Relaxed structures: YCoGa5

In YCoGa5, one Co atom in 4 was replaced by Fe or Ni. All runs used one cell of 28 atoms, in which the atoms and the lattice relaxed.

YCoGa5 (P4/mmm), relaxed in r2SCAN (VASP):
{"group": "P4/mmm", "cell": {"a": 4.183, "c": 6.76}, "sites": [["Co", "1b", 0, 0, 0.5], ["Ga", "1c", 0.5, 0.5, 0], ["Ga", "4i", 0, 0.5, 0.3126], ["Y", "1a", 0, 0, 0]]}

Fe substituting for Co in YCoGa5 (P4/mmm), 1 in 4, relaxed in r2SCAN (VASP):
{"group": "I4/mmm", "cell": {"a": 8.367, "c": 13.549}, "sites": [["Co", "2b", 0, 0, 0.5], ["Co", "4c", 0, 0.5, 0], ["Fe", "2a", 0, 0, 0], ["Ga", "8f", 0.25, 0.25, 0.25], ["Ga", "16n", 0, 0.2489, 0.0935], ["Ga", "16n", 0, 0.2506, 0.4064], ["Y", "4d", 0, 0.5, 0.25], ["Y", "4e", 0, 0, 0.2505]]}

Fe substituting for Co in YCoGa5 (P4/mmm), 1 in 4, relaxed in PBEsol (VASP):
{"group": "I4/mmm", "cell": {"a": 8.309, "c": 13.484}, "sites": [["Co", "2b", 0, 0, 0.5], ["Co", "4c", 0, 0.5, 0], ["Fe", "2a", 0, 0, 0], ["Ga", "8f", 0.25, 0.25, 0.25], ["Ga", "16n", 0, 0.2489, 0.0943], ["Ga", "16n", 0, 0.2506, 0.4056], ["Y", "4d", 0, 0.5, 0.25], ["Y", "4e", 0, 0, 0.2506]]}

Ni substituting for Co in YCoGa5 (P4/mmm), 1 in 4, relaxed in r2SCAN (VASP):
{"group": "I4/mmm", "cell": {"a": 8.39, "c": 13.503}, "sites": [["Co", "2b", 0, 0, 0.5], ["Co", "4c", 0, 0.5, 0], ["Ga", "8f", 0.25, 0.25, 0.25], ["Ga", "16n", 0, 0.2493, 0.406], ["Ga", "16n", 0, 0.2523, 0.0944], ["Ni", "2a", 0, 0, 0], ["Y", "4d", 0, 0.5, 0.25], ["Y", "4e", 0, 0, 0.2492]]}

Ni substituting for Co in YCoGa5 (P4/mmm), 1 in 4, relaxed in PBEsol (VASP):
{"group": "I4/mmm", "cell": {"a": 8.334, "c": 13.437}, "sites": [["Co", "2b", 0, 0, 0.5], ["Co", "4c", 0, 0.5, 0], ["Ga", "8f", 0.25, 0.25, 0.25], ["Ga", "16n", 0, 0.2493, 0.4052], ["Ga", "16n", 0, 0.2522, 0.0951], ["Ni", "2a", 0, 0, 0], ["Y", "4d", 0, 0.5, 0.25], ["Y", "4e", 0, 0, 0.2492]]}
